Relaxed structures: InGaPAs

One point defect at a time was put into InGaPAs: P vacancy (next to 4 Ga); As vacancy (next to 3 Ga and 1 In); P interstitial. The perfect cell has 36 atoms. Its lattice was held, and the atoms relaxed.

A neutral P vacancy (next to 4 Ga) in InGaPAs (Cm), 36-atom cell, relaxed in PBE:
35
Lattice="6.8484 6.1908 -0.0039 -6.8484 6.1908 0.0039 -4.9867 0 10.6185" pbc="T T T"
P -0.556 2.086 1.255
P -0.531 6.191 1.306
P -0.556 10.296 1.255
In -3.069 2.069 1.712
In -3.068 6.191 1.723
In -3.069 10.312 1.712
As -3.734 4.119 3.248
As 3.152 6.191 3.241
As -3.734 8.262 3.248
In 0.477 2.099 3.579
In 0.516 6.191 3.638
In 0.477 10.282 3.579
As -6.943 6.191 5.034
As -0.268 4.15 5.096
As -0.268 8.232 5.096
Ga -9.4 6.191 5.486
Ga -2.779 4.142 5.576
Ga -2.779 8.24 5.576
P -3.221 2.014 6.688
P -3.221 10.367 6.688
Ga -5.086 6.191 6.775
Ga -5.616 2.095 7.084
Ga -5.616 10.287 7.084
As -6.188 4.241 8.182
As -6.188 8.141 8.182
As 0.622 6.191 8.298
Ga -8.675 4.176 8.691
Ga -8.675 8.206 8.691
Ga -1.663 6.191 9.119
P -2.385 4.089 9.971
P -9.192 6.191 9.993
P -2.385 8.293 9.971
In -4.933 4.154 10.501
In -4.933 8.228 10.501
In -11.697 6.191 10.586

A neutral As vacancy (next to 3 Ga and 1 In) in InGaPAs (Cm), 36-atom cell, relaxed in PBE:
35
Lattice="6.8484 6.1908 -0.0039 -6.8484 6.1908 0.0039 -4.9867 0 10.6185" pbc="T T T"
In 0.059 4.141 0.028
In -6.789 6.177 0.032
P -0.467 6.364 1.139
P -0.467 10.145 1.139
P -0.573 2.064 1.368
In -2.954 6.22 1.7
In 3.71 8.254 1.66
In -2.954 10.289 1.7
As -3.646 4.149 3.223
As 3.202 6.169 3.219
As -3.694 8.254 3.231
In 0.565 6.167 3.531
In 0.565 10.341 3.531
In 0.529 2.064 3.672
As -0.122 8.254 4.996
As -0.051 4.126 5.198
As -6.9 6.192 5.202
Ga -2.527 4.149 5.479
Ga -9.375 6.169 5.483
Ga -2.567 8.254 5.468
P -3.211 2.064 6.64
P -3.163 6.199 6.683
P -3.163 10.31 6.683
Ga 1.234 8.254 7.051
Ga -5.516 6.272 7.342
Ga -5.516 10.237 7.342
As 0.604 6.218 8.348
As -6.244 4.1 8.352
Ga -1.868 6.227 8.722
Ga -1.868 10.282 8.722
Ga -2.37 2.064 8.865
In -5.119 8.254 9.772
P -2.467 8.254 9.941
P -2.378 4.147 10.011
P -9.226 6.171 10.015

A neutral P interstitial in InGaPAs (Cm), 36-atom cell, spin-polarized, relaxed in PBE:
37
Lattice="6.8484 6.1908 -0.0039 -6.8484 6.1908 0.0039 -4.9867 0 10.6185" pbc="T T T"
In -6.698 6.187 0.007
In -0.055 8.278 0.046
P -0.41 2.063 1.376
P -0.482 6.176 1.388
P -0.538 10.365 1.402
In -3.006 6.216 1.787
In -3.04 10.313 1.808
In -2.872 2.057 1.923
As -3.635 4.137 3.296
As 3.189 6.18 3.319
As -3.579 8.254 3.362
In -6.245 4.123 3.68
In 0.58 6.176 3.693
In -6.183 8.234 3.68
As -0.069 4.09 5.127
As -6.943 6.189 5.126
As -0.086 8.249 5.129
Ga -2.537 4.048 5.477
Ga -9.397 6.161 5.565
Ga -2.502 8.207 5.636
P -3.124 6.041 6.627
P -3.18 2.043 6.719
P -3.103 10.316 6.792
Ga -5.49 6.162 7.133
Ga -5.558 2.042 7.161
Ga -5.49 10.296 7.165
As -6.282 8.239 8.329
As -6.225 4.133 8.373
As 0.63 6.147 8.371
Ga -1.823 5.835 8.7
Ga -1.889 2.106 8.759
Ga -8.66 4.455 8.842
P -2.986 7.783 8.971
P -2.341 4.02 10.095
P -9.184 6.394 10.088
In -4.85 4.138 10.615
P -2.379 9.079 10.55
